Relaxed structures: SnGe4Si7

Biaxial strain was applied to SnGe4Si7 in the (010) plane. Positive strain is tensile. Indices refer to the conventional cell of the ordered crystal (Cm). The atoms and the rest of the lattice relaxed, so that the only stress is the imposed one.

SnGe4Si7 (Cm), relaxed in PBEsol (Quantum ESPRESSO):
{"group": "Cm", "cell": {"a": 14.69, "b": 3.941, "c": 9.439, "beta": 106.04}, "sites": [["Ge", "2a", 0.0335, 0.5, 0.1375], ["Ge", "2a", 0.2049, 0, 0.4601], ["Ge", "2a", 0.2588, 0, 0.0803], ["Ge", "2a", 0.3661, 0.5, 0.8], ["Si", "2a", 0.0749, 0, 0.5697], ["Si", "2a", 0.1321, 0, 0.1989], ["Si", "2a", 0.2486, 0.5, 0.9322], ["Si", "2a", 0.3021, 0.5, 0.5337], ["Si", "2a", 0.4091, 0, 0.263], ["Si", "2a", 0.4226, 0.5, 0.4071], ["Si", "2a", 0.4593, 0, 0.8761], ["Sn", "2a", 0.0881, 0.5, 0.7414]]}

SnGe4Si7 (Cm), relaxed in LDA (SIESTA):
{"group": "Cm", "cell": {"a": 14.648, "b": 3.931, "c": 9.41, "beta": 106.03}, "sites": [["Ge", "2a", 0.0335, 0.5, 0.1375], ["Ge", "2a", 0.2049, 0, 0.4604], ["Ge", "2a", 0.2587, 0, 0.0801], ["Ge", "2a", 0.3662, 0.5, 0.7999], ["Si", "2a", 0.0748, 0, 0.5702], ["Si", "2a", 0.1321, 0, 0.199], ["Si", "2a", 0.2483, 0.5, 0.9318], ["Si", "2a", 0.3022, 0.5, 0.5337], ["Si", "2a", 0.4091, 0, 0.2631], ["Si", "2a", 0.4227, 0.5, 0.4071], ["Si", "2a", 0.4595, 0, 0.8759], ["Sn", "2a", 0.0881, 0.5, 0.7413]]}

SnGe4Si7 (Cm), -1% biaxial strain in the (010) plane, relaxed in PBEsol (Quantum ESPRESSO):
{"group": "Cm", "cell": {"a": 14.531, "b": 3.961, "c": 9.353, "beta": 106.07}, "sites": [["Ge", "2a", 0.0339, 0.5, 0.1382], ["Ge", "2a", 0.2056, 0, 0.4605], ["Ge", "2a", 0.2584, 0, 0.0793], ["Ge", "2a", 0.3665, 0.5, 0.8004], ["Si", "2a", 0.0752, 0, 0.5702], ["Si", "2a", 0.1317, 0, 0.1987], ["Si", "2a", 0.2486, 0.5, 0.9329], ["Si", "2a", 0.302, 0.5, 0.5337], ["Si", "2a", 0.409, 0, 0.2636], ["Si", "2a", 0.4224, 0.5, 0.4062], ["Si", "2a", 0.4589, 0, 0.8761], ["Sn", "2a", 0.0877, 0.5, 0.7403]]}

SnGe4Si7 (Cm), -1% biaxial strain in the (010) plane, relaxed in r2SCAN (VASP):
{"group": "Cm", "cell": {"a": 14.595, "b": 3.968, "c": 9.378, "beta": 106.05}, "sites": [["Ge", "2a", 0.0338, 0.5, 0.1376], ["Ge", "2a", 0.2051, 0, 0.4605], ["Ge", "2a", 0.2587, 0, 0.0799], ["Ge", "2a", 0.3664, 0.5, 0.8003], ["Si", "2a", 0.0748, 0, 0.5701], ["Si", "2a", 0.1318, 0, 0.1987], ["Si", "2a", 0.2489, 0.5, 0.9331], ["Si", "2a", 0.3018, 0.5, 0.5333], ["Si", "2a", 0.4093, 0, 0.2636], ["Si", "2a", 0.4225, 0.5, 0.4064], ["Si", "2a", 0.4589, 0, 0.8757], ["Sn", "2a", 0.0881, 0.5, 0.7407]]}

SnGe4Si7 (Cm), -1% biaxial strain in the (010) plane, relaxed in LDA (SIESTA):
{"group": "Cm", "cell": {"a": 14.501, "b": 3.951, "c": 9.316, "beta": 106.02}, "sites": [["Ge", "2a", 0.0339, 0.5, 0.1382], ["Ge", "2a", 0.2056, 0, 0.4609], ["Ge", "2a", 0.2585, 0, 0.0793], ["Ge", "2a", 0.3666, 0.5, 0.8004], ["Si", "2a", 0.075, 0, 0.5705], ["Si", "2a", 0.1317, 0, 0.1988], ["Si", "2a", 0.2483, 0.5, 0.9324], ["Si", "2a", 0.302, 0.5, 0.5336], ["Si", "2a", 0.409, 0, 0.2636], ["Si", "2a", 0.4224, 0.5, 0.4062], ["Si", "2a", 0.4591, 0, 0.8759], ["Sn", "2a", 0.0877, 0.5, 0.7402]]}

SnGe4Si7 (Cm), -2% biaxial strain in the (010) plane, relaxed in PBEsol (Quantum ESPRESSO):
{"group": "Cm", "cell": {"a": 14.385, "b": 3.986, "c": 9.259, "beta": 106.07}, "sites": [["Ge", "2a", 0.0344, 0.5, 0.1387], ["Ge", "2a", 0.2064, 0, 0.4609], ["Ge", "2a", 0.2582, 0, 0.0784], ["Ge", "2a", 0.367, 0.5, 0.8008], ["Si", "2a", 0.0753, 0, 0.5707], ["Si", "2a", 0.1312, 0, 0.1982], ["Si", "2a", 0.2488, 0.5, 0.934], ["Si", "2a", 0.3016, 0.5, 0.5334], ["Si", "2a", 0.4092, 0, 0.2644], ["Si", "2a", 0.4221, 0.5, 0.4051], ["Si", "2a", 0.4583, 0, 0.8759], ["Sn", "2a", 0.0875, 0.5, 0.7393]]}

SnGe4Si7 (Cm), -2% biaxial strain in the (010) plane, relaxed in r2SCAN (VASP):
{"group": "Cm", "cell": {"a": 14.448, "b": 3.989, "c": 9.283, "beta": 106.05}, "sites": [["Ge", "2a", 0.0343, 0.5, 0.1382], ["Ge", "2a", 0.2058, 0, 0.461], ["Ge", "2a", 0.2584, 0, 0.0791], ["Ge", "2a", 0.3669, 0.5, 0.8007], ["Si", "2a", 0.075, 0, 0.5705], ["Si", "2a", 0.1313, 0, 0.1984], ["Si", "2a", 0.2489, 0.5, 0.9339], ["Si", "2a", 0.3016, 0.5, 0.5331], ["Si", "2a", 0.4093, 0, 0.2642], ["Si", "2a", 0.4223, 0.5, 0.4056], ["Si", "2a", 0.4584, 0, 0.8756], ["Sn", "2a", 0.0878, 0.5, 0.7397]]}

SnGe4Si7 (Cm), -2% biaxial strain in the (010) plane, relaxed in LDA (SIESTA):
{"group": "Cm", "cell": {"a": 14.355, "b": 3.976, "c": 9.222, "beta": 106.02}, "sites": [["Ge", "2a", 0.0345, 0.5, 0.1389], ["Ge", "2a", 0.2064, 0, 0.4615], ["Ge", "2a", 0.2582, 0, 0.0783], ["Ge", "2a", 0.3672, 0.5, 0.801], ["Si", "2a", 0.0751, 0, 0.571], ["Si", "2a", 0.1312, 0, 0.1984], ["Si", "2a", 0.2485, 0.5, 0.9334], ["Si", "2a", 0.3016, 0.5, 0.5334], ["Si", "2a", 0.4091, 0, 0.2644], ["Si", "2a", 0.4221, 0.5, 0.405], ["Si", "2a", 0.4586, 0, 0.8757], ["Sn", "2a", 0.0875, 0.5, 0.7391]]}

SnGe4Si7 (Cm), -3% biaxial strain in the (010) plane, relaxed in PBEsol (Quantum ESPRESSO):
{"group": "Cm", "cell": {"a": 14.238, "b": 4.016, "c": 9.164, "beta": 106.07}, "sites": [["Ge", "2a", 0.0352, 0.5, 0.1397], ["Ge", "2a", 0.2075, 0, 0.4617], ["Ge", "2a", 0.2579, 0, 0.0772], ["Ge", "2a", 0.3678, 0.5, 0.8016], ["Si", "2a", 0.0754, 0, 0.571], ["Si", "2a", 0.1306, 0, 0.198], ["Si", "2a", 0.2487, 0.5, 0.935], ["Si", "2a", 0.3013, 0.5, 0.5332], ["Si", "2a", 0.4091, 0, 0.2652], ["Si", "2a", 0.4218, 0.5, 0.4036], ["Si", "2a", 0.4577, 0, 0.8759], ["Sn", "2a", 0.0871, 0.5, 0.7378]]}

SnGe4Si7 (Cm), -3% biaxial strain in the (010) plane, relaxed in r2SCAN (VASP):
{"group": "Cm", "cell": {"a": 14.3, "b": 4.015, "c": 9.188, "beta": 106.05}, "sites": [["Ge", "2a", 0.0348, 0.5, 0.1388], ["Ge", "2a", 0.2065, 0, 0.4615], ["Ge", "2a", 0.2582, 0, 0.0782], ["Ge", "2a", 0.3674, 0.5, 0.8011], ["Si", "2a", 0.0752, 0, 0.5712], ["Si", "2a", 0.1307, 0, 0.1979], ["Si", "2a", 0.2491, 0.5, 0.935], ["Si", "2a", 0.3012, 0.5, 0.5327], ["Si", "2a", 0.4094, 0, 0.265], ["Si", "2a", 0.422, 0.5, 0.4045], ["Si", "2a", 0.4578, 0, 0.8753], ["Sn", "2a", 0.0876, 0.5, 0.7387]]}

SnGe4Si7 (Cm), -3% biaxial strain in the (010) plane, relaxed in LDA (SIESTA):
{"group": "Cm", "cell": {"a": 14.208, "b": 4.005, "c": 9.128, "beta": 106.02}, "sites": [["Ge", "2a", 0.0353, 0.5, 0.14], ["Ge", "2a", 0.2075, 0, 0.4623], ["Ge", "2a", 0.2578, 0, 0.077], ["Ge", "2a", 0.3681, 0.5, 0.8018], ["Si", "2a", 0.0751, 0, 0.5712], ["Si", "2a", 0.1307, 0, 0.1983], ["Si", "2a", 0.2483, 0.5, 0.9343], ["Si", "2a", 0.3014, 0.5, 0.5333], ["Si", "2a", 0.409, 0, 0.2651], ["Si", "2a", 0.4217, 0.5, 0.4033], ["Si", "2a", 0.458, 0, 0.8758], ["Sn", "2a", 0.0871, 0.5, 0.7375]]}

SnGe4Si7 (Cm), -3% biaxial strain in the (010) plane, other dimensions held, relaxed in PBEsol (Quantum ESPRESSO):
{"group": "Cm", "cell": {"a": 14.238, "b": 3.941, "c": 9.164, "beta": 106.07}, "sites": [["Ge", "2a", 0.0345, 0.5, 0.1396], ["Ge", "2a", 0.207, 0, 0.4611], ["Ge", "2a", 0.2579, 0, 0.078], ["Ge", "2a", 0.3671, 0.5, 0.801], ["Si", "2a", 0.0755, 0, 0.5698], ["Si", "2a", 0.1312, 0, 0.1983], ["Si", "2a", 0.2486, 0.5, 0.9337], ["Si", "2a", 0.302, 0.5, 0.5338], ["Si", "2a", 0.4088, 0, 0.2642], ["Si", "2a", 0.422, 0.5, 0.4048], ["Si", "2a", 0.4583, 0, 0.8767], ["Sn", "2a", 0.0871, 0.5, 0.7391]]}

SnGe4Si7 (Cm), -3% biaxial strain in the (010) plane, other dimensions held, relaxed in r2SCAN (VASP):
{"group": "Cm", "cell": {"a": 14.3, "b": 3.95, "c": 9.188, "beta": 106.05}, "sites": [["Ge", "2a", 0.0343, 0.5, 0.1388], ["Ge", "2a", 0.2063, 0, 0.461], ["Ge", "2a", 0.2582, 0, 0.0788], ["Ge", "2a", 0.3669, 0.5, 0.8006], ["Si", "2a", 0.0752, 0, 0.5701], ["Si", "2a", 0.1312, 0, 0.1983], ["Si", "2a", 0.2489, 0.5, 0.9339], ["Si", "2a", 0.3018, 0.5, 0.5332], ["Si", "2a", 0.4091, 0, 0.2642], ["Si", "2a", 0.4223, 0.5, 0.4053], ["Si", "2a", 0.4583, 0, 0.876], ["Sn", "2a", 0.0875, 0.5, 0.7396]]}

SnGe4Si7 (Cm), -3% biaxial strain in the (010) plane, other dimensions held, relaxed in LDA (SIESTA):
{"group": "Cm", "cell": {"a": 14.208, "b": 3.931, "c": 9.128, "beta": 106.02}, "sites": [["Ge", "2a", 0.0346, 0.5, 0.1397], ["Ge", "2a", 0.2069, 0, 0.4616], ["Ge", "2a", 0.2579, 0, 0.0778], ["Ge", "2a", 0.3674, 0.5, 0.8011], ["Si", "2a", 0.0752, 0, 0.5702], ["Si", "2a", 0.1313, 0, 0.1986], ["Si", "2a", 0.2483, 0.5, 0.9331], ["Si", "2a", 0.302, 0.5, 0.5338], ["Si", "2a", 0.4088, 0, 0.2641], ["Si", "2a", 0.4219, 0.5, 0.4046], ["Si", "2a", 0.4586, 0, 0.8765], ["Sn", "2a", 0.0872, 0.5, 0.7389]]}
